Crystal record: CuAgCdGeS2Te2 (C2)

CuAgCdGeS2Te2 was derived from Cu2CdSiS2Te2 (Fmm2) by replacing 50% of the Cu by Ag in an ordered pattern, then replacing Si by Ge.

We optimised the atoms and lattice with plane-wave r2SCAN in our DFT code, keeping the symmetry. We then ran G0W0@HSE06 (VASP) on the result. For comparison we relaxed it with PBEsol (our DFT code).

Computing times, on virtual CPUs of a shared AMD EPYC server
Method | k-points | One run
r2SCAN (our DFT code) | 5×5×5 | 2.4 min on 1 CPU
PBEsol (our DFT code) | 5×5×5 | 86 s on 1 CPU
mBJ (VASP) | 5×5×5 | not given
mTASK (VASP) | 5×5×5 | not given
HISS (our DFT code) | 3×3×3 | 2 min on 1 CPU
HSE06 (VASP) | 3×3×3 | not given
G0W0@HSE06 (VASP) | 2×2×2 | not given
evGW0@r2SCAN (VASP) | 2×2×2 | not given
One run is the wall time to compute the 8-atom cell from scratch, at fixed geometry with those k-points, plus any analysis of its bands, orbitals and charges, which differs between methods. Semilocal runs correct the energies, forces and stresses of HISS (our DFT code) and HSE06 (VASP) for a coarse k-mesh, and a single run's time leaves them out.

The G0W0@HSE06 gap is rough, as its basis and k-mesh aren't fully converged. Spin-orbit coupling is left out of the properties listed below, though the crystal holds Te. The formation energy's elemental references include the S8 molecule.

Property | Method and value
Band gap (eV) | r2SCAN gives 0.20, G0W0@HSE06 gives 0.78, PBEsol gives 0.00
Formation energy (eV/atom) | r2SCAN gives −0.315, PBEsol gives −0.219
Volume per atom (Å³) | r2SCAN gives 25.54, PBEsol gives 24.83
Bulk modulus (GPa) | PBEsol gives 57
Shear modulus (GPa) | PBEsol gives 18
Debye temperature from elasticity (K) | PBEsol gives 207

The r2SCAN gap is so narrow that the bands may be crossed or inverted. The self-consistent evGW0@r2SCAN in the program VASP gives a band gap of 0.52 eV. The hybrid HISS in our DFT code disagrees on the band gap, giving 1.10 eV.

At 0 K, r2SCAN finds no imaginary vibration at the zone centre.

The crystal is monoclinic (C2). Its primitive cell in extended XYZ format, in Å:
8
Lattice="0.0612 4.2773 5.7274 4.1715 0.0607 5.7274 4.2327 4.338 0" pbc="T T T"
Ge 4.233 4.338 3.271
S 2.391 4.469 4.625
S 6.075 4.207 4.625
Ag 2.116 2.169 5.709
Cu 2.116 2.169 0.021
Cd 4.233 4.338 9.086
Te 4.304 2.09 7.404
Te 4.161 6.587 7.404